Relaxed structures: Cd2Si2PAs3

The Si and Cd atoms of Cd2Si2PAs3 were arranged in different patterns on the sites that they share. All patterns used one cell of 16 atoms with 8 of these sites, and the atoms and the lattice relaxed.

Cd2Si2PAs3 (P1), relaxed in r2SCAN (VASP):
16
Lattice="6.1202 -2.9414 -0.0005 3.3851 2.9414 5.1624 -2.7351 -5.8829 5.163" pbc="T T T"
Cd 4.261 -2.941 0.708
As 2.264 -1.406 1.493
Si 0.469 -2.863 1.952
P 4.753 -4.641 2.581
Si 2.917 -5.805 3.21
Si 2.917 0.078 3.21
As 1.121 -4.348 3.67
As 7.241 -1.406 3.669
Cd 5.244 -2.94 4.453
As 3.385 -7.055 5.163
As 3.385 -1.172 5.163
Cd 1.526 -2.941 5.871
As 5.649 -4.347 6.655
Si 3.854 -5.805 7.115
P 2.018 -4.641 7.744
Cd 2.509 -2.94 9.616

Cd2Si2PAs3 (P1), relaxed in PBEsol (VASP):
16
Lattice="6.1269 -2.9225 0.0245 3.4098 2.9223 5.1535 -2.717 -5.845 5.1292" pbc="T T T"
Cd 4.269 -2.923 0.729
As 2.282 -1.395 1.475
Si 0.478 -2.844 1.946
P 4.769 -4.593 2.589
Si 2.933 -5.767 3.207
Si 2.933 0.078 3.207
As 1.128 -4.318 3.678
As 7.255 -1.396 3.702
Cd 5.267 -2.922 4.449
As 3.409 -7.031 5.154
As 3.409 -1.186 5.154
Cd 1.552 -2.923 5.858
As 5.692 -4.318 6.629
Si 3.888 -5.766 7.1
P 2.052 -4.593 7.718
Cd 2.55 -2.922 9.578

Cd2Si2PAs3 (C2), P1 order with 67% unlike pairs, relaxed in r2SCAN (VASP):
{"group": "C2", "cell": {"a": 12.241, "b": 5.883, "c": 5.843, "beta": 117.92}, "sites": [["As", "2a", 0, 0.9568, 0], ["As", "4c", 0.2496, 0.4967, 0.2892], ["Cd", "4c", 0.1212, 0.2574, 0.8628], ["P", "2b", 0, 0.5465, 0.5], ["Si", "4c", 0.1228, 0.7443, 0.3782]]}

Cd2Si2PAs3 (started in C2), P1 order with 67% unlike pairs, relaxed in PBEsol (VASP):
16
Lattice="6.1498 -2.8747 -0.0178 3.4134 2.9298 5.1471 -2.7892 -5.8048 5.1374" pbc="T T T"
Si 4.269 -2.869 0.67
As 2.379 -1.601 1.3
Si 0.455 -2.82 1.942
P 4.882 -4.282 2.331
Cd 2.93 -5.685 3.179
Cd 2.956 0.12 3.193
As 0.975 -4.088 3.865
As 7.151 -1.158 3.861
Cd 5.254 -2.879 4.427
As 3.258 -7.184 5.326
As 3.285 -1.379 5.34
Si 1.506 -2.869 5.821
As 5.766 -4.476 6.434
Si 3.842 -5.695 7.075
P 2.119 -4.282 7.482
Cd 2.491 -2.879 9.578

Cd2Si2PAs3 (P1), P1 order with 58% unlike pairs, relaxed in PBEsol (VASP):
16
Lattice="6.4102 -2.8477 0.1911 3.7139 2.8625 5.2139 -2.7109 -5.7101 5.015" pbc="T T T"
Si 4.578 -2.784 0.957
As 2.684 -1.465 1.459
Cd 0.547 -2.785 2
P 5.14 -4.026 2.737
Si 3.199 0.053 3.208
Cd 3.205 -5.561 3.281
As 1.115 -4.264 3.967
As 7.671 -1.376 4.204
Si 5.717 -2.797 4.531
As 3.742 -1.427 5.126
As 3.601 -7.225 5.216
Si 1.648 -2.868 5.684
As 6.278 -4.17 6.401
Cd 4.177 -5.607 7.121
P 2.111 -4.152 7.57
Cd 2.878 -2.989 9.66

Cd2Si2PAs3 (Cm), P1 order with 50% unlike pairs, relaxed in PBEsol (VASP):
{"group": "Cm", "cell": {"a": 11.393, "b": 8.028, "c": 8.157, "beta": 90.18}, "sites": [["As", "2a", 0.3572, 0.5, 0.8834], ["As", "2a", 0.3905, 0, 0.36], ["As", "4b", 0.1063, 0.2502, 0.1072], ["As", "4b", 0.1408, 0.2511, 0.6329], ["Cd", "2a", 0.0002, 0, 0.6228], ["Cd", "2a", 0.4975, 0, 0.6472], ["Cd", "4b", 0.2562, 0.2576, 0.3584], ["P", "2a", 0.3535, 0, 0.8918], ["P", "2a", 0.3926, 0.5, 0.3518], ["Si", "2a", 0.4817, 0, 0.11], ["Si", "2a", 0.4839, 0.5, 0.1171], ["Si", "4b", 0.2378, 0.2432, 0.879]]}
